Relaxed structures: Ge

In pure Ge, one Ge atom in 36 was replaced by V, Mo or Ir. All runs used one cell of 36 atoms, in which the atoms and the lattice relaxed.

Ge (P-3m1), relaxed in r2SCAN+D3(BJ):
{"group": "P-3m1", "cell": {"a": 3.978, "c": 6.565}, "sites": [["Ge", "2d", "1/3", "2/3", 0.063], ["Ge", "2d", "1/3", "2/3", 0.4372]]}

V substituting for Ge in Ge (P-3m1), 1 in 36, spin-polarized, relaxed in r2SCAN:
{"group": "R3m", "cell": {"a": 12.003, "c": 19.859}, "sites": [["Ge", "3a", 0, 0, 0.298], ["Ge", "3a", 0, 0, 0.4227], ["Ge", "3a", 0, 0, 0.6319], ["Ge", "3a", 0, 0, 0.7564], ["Ge", "3a", 0, 0, 0.966], ["Ge", "9b", 0.108, 0.554, 0.9237], ["Ge", "9b", 0.109, 0.5545, 0.8003], ["Ge", "9b", 0.1101, 0.2201, 0.9218], ["Ge", "9b", 0.1101, 0.5551, 0.4644], ["Ge", "9b", 0.1105, 0.5552, 0.2567], ["Ge", "9b", 0.1105, 0.5553, 0.1321], ["Ge", "18c", 0, 0.3347, 0.7568], ["Ge", "18c", 0.0008, 0.3324, 0.9659], ["V", "3a", 0, 0, 0.0917]]}

V substituting for Ge in Ge (P-3m1), 1 in 36, spin-polarized, relaxed in PBEsol (doubtful):
{"group": "R3m", "cell": {"a": 11.984, "c": 19.83}, "sites": [["Ge", "3a", 0, 0, 0.2986], ["Ge", "3a", 0, 0, 0.4231], ["Ge", "3a", 0, 0, 0.6323], ["Ge", "3a", 0, 0, 0.7566], ["Ge", "3a", 0, 0, 0.965], ["Ge", "9b", 0.1092, 0.2183, 0.1332], ["Ge", "9b", 0.1094, 0.5547, 0.9238], ["Ge", "9b", 0.1099, 0.555, 0.4643], ["Ge", "9b", 0.1104, 0.5552, 0.257], ["Ge", "9b", 0.1109, 0.2217, 0.9219], ["Ge", "9b", 0.1109, 0.5555, 0.1324], ["Ge", "18c", 0.0001, 0.335, 0.757], ["Ge", "18c", 0.0005, 0.3326, 0.9661], ["V", "3a", 0, 0, 0.0881]]}

V substituting for Ge in Ge (P-3m1), 1 in 36, spin-polarized, relaxed in r2SCAN+D3(BJ):
{"group": "R3m", "cell": {"a": 11.949, "c": 19.776}, "sites": [["Ge", "3a", 0, 0, 0.298], ["Ge", "3a", 0, 0, 0.4227], ["Ge", "3a", 0, 0, 0.6319], ["Ge", "3a", 0, 0, 0.7564], ["Ge", "3a", 0, 0, 0.966], ["Ge", "9b", 0.108, 0.554, 0.9237], ["Ge", "9b", 0.109, 0.5545, 0.8004], ["Ge", "9b", 0.1101, 0.2201, 0.9218], ["Ge", "9b", 0.1101, 0.5551, 0.4643], ["Ge", "9b", 0.1104, 0.5552, 0.2566], ["Ge", "9b", 0.1105, 0.5552, 0.1321], ["Ge", "18c", 0.0001, 0.3348, 0.7568], ["Ge", "18c", 0.0008, 0.3323, 0.9659], ["V", "3a", 0, 0, 0.0917]]}

Mo substituting for Ge in Ge (P-3m1), 1 in 36, spin-polarized, relaxed in r2SCAN:
{"group": "R3m", "cell": {"a": 12.017, "c": 19.829}, "sites": [["Ge", "3a", 0, 0, 0.2979], ["Ge", "3a", 0, 0, 0.4228], ["Ge", "3a", 0, 0, 0.632], ["Ge", "3a", 0, 0, 0.7568], ["Ge", "3a", 0, 0, 0.9648], ["Ge", "9b", 0.1078, 0.5539, 0.7997], ["Ge", "9b", 0.1094, 0.5547, 0.9239], ["Ge", "9b", 0.1108, 0.5554, 0.465], ["Ge", "9b", 0.1108, 0.5554, 0.5896], ["Ge", "9b", 0.1109, 0.2219, 0.4655], ["Ge", "9b", 0.111, 0.5555, 0.2569], ["Ge", "18c", 0.0006, 0.3338, 0.6322], ["Ge", "18c", 0.0006, 0.3334, 0.4233], ["Mo", "3a", 0, 0, 0.0906]]}

Mo substituting for Ge in Ge (P-3m1), 1 in 36, spin-polarized, relaxed in PBEsol:
{"group": "R3m", "cell": {"a": 12.011, "c": 19.791}, "sites": [["Ge", "3a", 0, 0, 0.2975], ["Ge", "3a", 0, 0, 0.4224], ["Ge", "3a", 0, 0, 0.632], ["Ge", "3a", 0, 0, 0.7569], ["Ge", "3a", 0, 0, 0.9662], ["Ge", "9b", 0.1096, 0.5548, 0.9236], ["Ge", "9b", 0.1098, 0.5549, 0.7991], ["Ge", "9b", 0.1108, 0.2215, 0.4655], ["Ge", "9b", 0.1109, 0.5555, 0.4651], ["Ge", "9b", 0.111, 0.5555, 0.59], ["Ge", "9b", 0.111, 0.5555, 0.257], ["Ge", "18c", 0.0005, 0.3337, 0.6322], ["Ge", "18c", 0.0007, 0.3336, 0.4234], ["Mo", "3a", 0, 0, 0.0906]]}

Mo substituting for Ge in Ge (P-3m1), 1 in 36, spin-polarized, relaxed in r2SCAN+D3(BJ):
{"group": "R3m", "cell": {"a": 11.964, "c": 19.744}, "sites": [["Ge", "3a", 0, 0, 0.2978], ["Ge", "3a", 0, 0, 0.4227], ["Ge", "3a", 0, 0, 0.632], ["Ge", "3a", 0, 0, 0.7567], ["Ge", "3a", 0, 0, 0.9649], ["Ge", "9b", 0.1074, 0.5537, 0.7998], ["Ge", "9b", 0.1094, 0.5547, 0.9239], ["Ge", "9b", 0.1108, 0.5554, 0.465], ["Ge", "9b", 0.1109, 0.5554, 0.5896], ["Ge", "9b", 0.1109, 0.2218, 0.4655], ["Ge", "9b", 0.111, 0.5555, 0.2569], ["Ge", "18c", 0.0006, 0.3338, 0.6322], ["Ge", "18c", 0.0007, 0.3335, 0.4233], ["Mo", "3a", 0, 0, 0.0908]]}

Ir substituting for Ge in Ge (P-3m1), 1 in 36, relaxed in r2SCAN:
{"group": "R3m", "cell": {"a": 11.998, "c": 19.714}, "sites": [["Ge", "3a", 0, 0, 0.2979], ["Ge", "3a", 0, 0, 0.4227], ["Ge", "3a", 0, 0, 0.632], ["Ge", "3a", 0, 0, 0.7569], ["Ge", "3a", 0, 0, 0.9735], ["Ge", "9b", 0.1091, 0.2182, 0.1294], ["Ge", "9b", 0.1102, 0.2205, 0.9252], ["Ge", "9b", 0.1106, 0.2212, 0.4653], ["Ge", "9b", 0.1107, 0.2214, 0.7995], ["Ge", "9b", 0.1109, 0.2218, 0.2552], ["Ge", "9b", 0.111, 0.2219, 0.59], ["Ge", "18c", 0.0001, 0.3326, 0.7565], ["Ge", "18c", 0.0006, 0.3335, 0.2983], ["Ir", "3a", 0, 0, 0.0941]]}

Ir substituting for Ge in Ge (P-3m1), 1 in 36, relaxed in PBEsol:
{"group": "R3m", "cell": {"a": 11.995, "c": 19.682}, "sites": [["Ge", "3a", 0, 0, 0.0891], ["Ge", "3a", 0, 0, 0.2986], ["Ge", "3a", 0, 0, 0.4235], ["Ge", "3a", 0, 0, 0.6408], ["Ge", "3a", 0, 0, 0.9642], ["Ge", "9b", 0.1088, 0.2176, 0.7957], ["Ge", "9b", 0.11, 0.2201, 0.5921], ["Ge", "9b", 0.1105, 0.221, 0.132], ["Ge", "9b", 0.1107, 0.2213, 0.4662], ["Ge", "9b", 0.1109, 0.2219, 0.9216], ["Ge", "9b", 0.111, 0.2219, 0.2568], ["Ge", "18c", 0.0001, 0.3325, 0.4233], ["Ge", "18c", 0.0006, 0.3335, 0.965], ["Ir", "3a", 0, 0, 0.761]]}

Ir substituting for Ge in Ge (P-3m1), 1 in 36, relaxed in r2SCAN+D3(BJ):
{"group": "R3m", "cell": {"a": 11.946, "c": 19.629}, "sites": [["Ge", "3a", 0, 0, 0.0892], ["Ge", "3a", 0, 0, 0.2987], ["Ge", "3a", 0, 0, 0.4236], ["Ge", "3a", 0, 0, 0.6402], ["Ge", "3a", 0, 0, 0.9644], ["Ge", "9b", 0.1094, 0.2187, 0.7961], ["Ge", "9b", 0.1102, 0.2204, 0.5919], ["Ge", "9b", 0.1106, 0.2212, 0.1319], ["Ge", "9b", 0.1107, 0.2214, 0.4662], ["Ge", "9b", 0.1109, 0.2219, 0.2566], ["Ge", "9b", 0.111, 0.2219, 0.9218], ["Ge", "18c", 0, 0.3325, 0.4232], ["Ge", "18c", 0.0005, 0.3335, 0.965], ["Ir", "3a", 0, 0, 0.761]]}
